Relaxed structures: Pt4S4Se3Te

One point defect at a time was put into Pt4S4Se3Te: Pt-on-S antisite (site 2 of 4); S-on-Se antisite (site 3 of 3); Se-on-Pt antisite (next to 4 S and 2 Se). The perfect cell has 24 atoms. Its lattice was held, and the atoms relaxed.

Pt4S4Se3Te (P1), relaxed in rev-vdW-DF2 (VASP):
24
Lattice="0 7.4307 0 1.7523 3.7153 -6.1898 -8.8241 -1.8577 -5.6642" pbc="T T T"
Te -6.023 3.715 -10.426
Te -6.023 7.431 -10.426
S -3.82 5.574 -8.812
S -3.82 9.289 -8.812
Pt -3.031 3.716 -7.471
Pt -3.031 7.431 -7.471
S -7.164 1.857 -7.402
S -7.164 5.572 -7.402
S -2.252 1.858 -6.114
S -2.252 5.573 -6.114
Se -4.951 3.715 -5.787
Se -4.951 7.431 -5.787
Se -0.119 3.715 -4.479
Se -0.119 7.431 -4.479
Pt -3.93 1.858 -4.388
Pt -3.93 5.573 -4.388
Se -2.898 0 -3.007
Pt 0.788 1.857 -3.025
Se -2.898 3.715 -3.007
Pt 0.788 5.573 -3.025
S -1.019 1.858 -1.375
S -1.019 5.573 -1.375
Pt -0.064 3.715 -0.078
Pt -0.064 7.431 -0.078

A neutral Pt-on-S antisite (site 2 of 4) in Pt4S4Se3Te (P1), 24-atom cell, relaxed in rev-vdW-DF2 (VASP):
24
Lattice="0 7.4307 0 1.7523 3.7153 -6.1898 -8.8241 -1.8577 -5.6642" pbc="T T T"
Te -5.946 3.636 -10.319
Te -5.956 7.509 -10.319
Pt -4.237 9.287 -8.979
S -3.827 5.572 -8.838
Pt -3.048 3.72 -7.515
Pt -3.047 7.424 -7.515
S -7.102 1.858 -7.369
S -7.141 5.575 -7.363
S -2.301 1.856 -6.213
S -2.181 5.572 -6.112
Se -4.945 3.722 -5.833
Se -4.948 7.423 -5.836
Pt -8.807 1.858 -5.684
Pt -3.923 5.573 -4.459
Se -0.058 7.429 -4.456
Pt -3.941 1.856 -4.437
Se -0.098 3.72 -4.443
Se -2.96 -0.03 -3.033
Pt 0.812 1.86 -2.98
Se -2.964 3.742 -3.04
Pt 0.818 5.574 -2.983
S -0.976 1.876 -1.312
S -0.971 5.558 -1.321
Pt -0.044 0.002 -0.035

A neutral S-on-Se antisite (site 3 of 3) in Pt4S4Se3Te (P1), 24-atom cell, relaxed in rev-vdW-DF2 (VASP):
24
Lattice="0 7.4307 0 1.7523 3.7153 -6.1898 -8.8241 -1.8577 -5.6642" pbc="T T T"
Te -6.034 3.719 -10.422
Te -6.033 7.426 -10.421
S -3.802 5.576 -8.817
S -3.801 9.287 -8.817
Pt -3.014 3.716 -7.476
Pt -3.009 7.431 -7.478
S -7.179 1.857 -7.393
S -7.262 5.572 -7.411
Pt 1.643 3.715 -6.233
S -2.232 1.859 -6.12
S -2.231 5.573 -6.12
Se -4.934 3.718 -5.791
Se -4.933 7.429 -5.799
Se -0.143 7.431 -4.487
Pt -3.913 1.858 -4.397
S -0.007 3.714 -4.429
Pt -3.911 5.574 -4.395
Se -2.888 0.002 -3.013
Pt 0.762 1.877 -3.037
Se -2.878 3.714 -3.015
Pt 0.762 5.552 -3.038
S -1.049 1.866 -1.368
S -1.048 5.564 -1.368
Pt -0.082 3.715 -0.073

A neutral Se-on-Pt antisite (next to 4 S and 2 Se) in Pt4S4Se3Te (P1), 24-atom cell, relaxed in rev-vdW-DF2 (VASP):
24
Lattice="0 7.4307 0 1.7523 3.7153 -6.1898 -8.8241 -1.8577 -5.6642" pbc="T T T"
Te -6.02 3.716 -10.43
Te -6.017 7.43 -10.426
S -3.912 5.672 -8.89
S -3.909 9.191 -8.886
Se -3.003 3.716 -7.459
Pt -3.041 7.431 -7.474
S -7.144 1.852 -7.399
S -7.162 5.576 -7.397
S -2.18 1.74 -6.03
S -2.182 5.69 -6.032
Se -4.968 7.431 -5.791
Se -5.063 3.716 -5.735
Se -0.112 3.713 -4.472
Se -0.108 7.432 -4.476
Pt -3.94 1.857 -4.393
Pt -3.939 5.575 -4.392
Se -2.8 7.433 -3.095
Pt 0.794 1.86 -3.014
Se -2.903 3.714 -3.01
Pt 0.805 5.569 -3.017
S -1.029 1.865 -1.372
S -1.01 5.567 -1.374
Pt -0.069 0.003 -0.081
Pt -0.053 3.712 -0.084
